Relaxed structures: Ge6Si

One point defect at a time was put into Ge6Si: Ge vacancy (site 2 of 6); Ge vacancy (site 5 of 6). The perfect cell has 56 atoms. Its lattice was held, and the atoms relaxed.

A neutral Ge vacancy (site 2 of 6) in Ge6Si (C2/m), 56-atom cell, relaxed in PBE:
55
Lattice="-4.0415 -7.0001 0 4.0423 -7.0005 0.0011 4.0451 -2.3355 23.0666" pbc="T T T"
Ge -0.032 -7.022 1.274
Ge 4.071 -7.017 1.27
Ge 2.024 -3.462 1.274
Ge 0.221 -9.461 1.891
Ge -2.022 -5.591 1.887
Ge -0.211 -2.454 1.887
Ge 2.019 -5.832 2.018
Ge 0.031 -9.351 4.427
Ge -2.024 -5.783 4.424
Ge -0.045 -2.355 4.424
Ge 2.02 -5.833 4.518
Ge -2.03 -8.162 5.233
Ge 0.004 -11.659 5.358
Ge 2.016 -8.174 5.358
Ge -0.009 -4.662 5.355
Si -2.026 -8.164 7.721
Si 0.005 -11.662 7.799
Si 2.019 -8.174 7.799
Si -0.007 -4.663 7.797
Ge 2.021 -10.5 8.599
Ge -0.012 -7.005 8.56
Ge 4.048 -7.004 8.565
Ge 2.019 -3.487 8.56
Ge 2.025 -10.502 11.118
Ge -0.005 -7.005 11.083
Ge 4.048 -7.004 11.086
Ge 2.022 -3.493 11.083
Ge 2.02 -5.833 11.928
Ge 2.022 -12.843 11.96
Ge -0.004 -9.331 11.958
Ge 4.051 -9.33 11.96
Ge 2.023 -5.835 14.445
Ge 2.025 -12.846 14.482
Ge -0.003 -9.332 14.478
Ge 4.055 -9.331 14.482
Si 2.025 -8.162 15.249
Si 4.039 -4.673 15.249
Si 4.051 -11.672 15.251
Si 6.068 -8.17 15.314
Ge 4.05 -11.671 17.691
Ge 2.027 -8.167 17.69
Ge 4.045 -4.672 17.69
Ge 6.073 -8.173 17.796
Ge 2.027 -10.503 18.54
Ge 4.084 -13.983 18.6
Ge 6.068 -10.546 18.6
Ge 4.016 -6.985 18.595
Ge 2.026 -10.503 21.031
Ge 4.113 -13.967 21.127
Ge 6.069 -10.578 21.127
Ge 3.988 -6.969 21.124
Ge 2.028 -12.85 21.86
Ge -0.007 -9.33 21.858
Ge 4.059 -9.332 21.86
Ge 2.034 -5.841 22.334

A neutral Ge vacancy (site 5 of 6) in Ge6Si (C2/m), 56-atom cell, relaxed in PBE:
55
Lattice="-4.0415 -7.0001 0 4.0423 -7.0005 0.0011 4.0451 -2.3355 23.0666" pbc="T T T"
Ge 2.027 -10.504 1.196
Ge 0.002 -6.993 1.193
Ge 4.045 -7.002 1.22
Ge 2.016 -3.505 1.193
Ge -0.001 -9.333 2.038
Ge -2.014 -5.83 2.066
Ge 2.018 -5.832 2.064
Ge 0.001 -2.341 2.066
Ge 0.002 -9.334 4.544
Ge -2.006 -5.829 4.575
Ge 2.016 -5.831 4.572
Ge 0.003 -2.348 4.575
Ge 0.004 -11.663 5.408
Ge -2.014 -8.17 5.409
Ge 2.019 -8.172 5.408
Ge 0.006 -4.67 5.483
Si 0.006 -11.663 7.847
Si -2.011 -8.172 7.849
Si 2.02 -8.174 7.847
Si 0.009 -4.672 7.95
Ge 4.045 -7.002 8.621
Ge 2 -10.488 8.686
Ge 0.004 -7.039 8.69
Ge 2.057 -3.484 8.69
Ge 4.043 -7.001 11.133
Ge 1.787 -10.365 11.227
Ge 0.002 -7.28 11.233
Ge 2.264 -3.362 11.233
Ge 2.061 -12.813 11.85
Ge 4.044 -9.378 11.85
Ge 1.984 -5.812 11.852
Ge -0.005 -9.331 14.184
Ge 2.02 -12.833 14.346
Ge 4.04 -9.333 14.346
Ge 2.022 -5.834 14.344
Si 4.043 -11.667 15.134
Si 2.006 -8.174 15.067
Si 6.074 -8.173 15.07
Si 4.04 -4.65 15.067
Ge 1.992 -8.185 17.523
Ge 6.089 -8.182 17.527
Ge 4.043 -4.632 17.523
Ge 4.043 -11.668 17.563
Ge 4.038 -6.998 18.329
Ge 4.043 -14.001 18.41
Ge 2.023 -10.501 18.409
Ge 6.064 -10.501 18.41
Ge 4.045 -14.008 20.913
Ge 2.02 -10.499 20.913
Ge 6.071 -10.499 20.913
Ge 4.043 -7.001 20.862
Ge 2.016 -12.839 21.749
Ge 4.044 -9.326 21.749
Ge 0.004 -9.335 21.778
Ge 2.029 -5.838 21.752
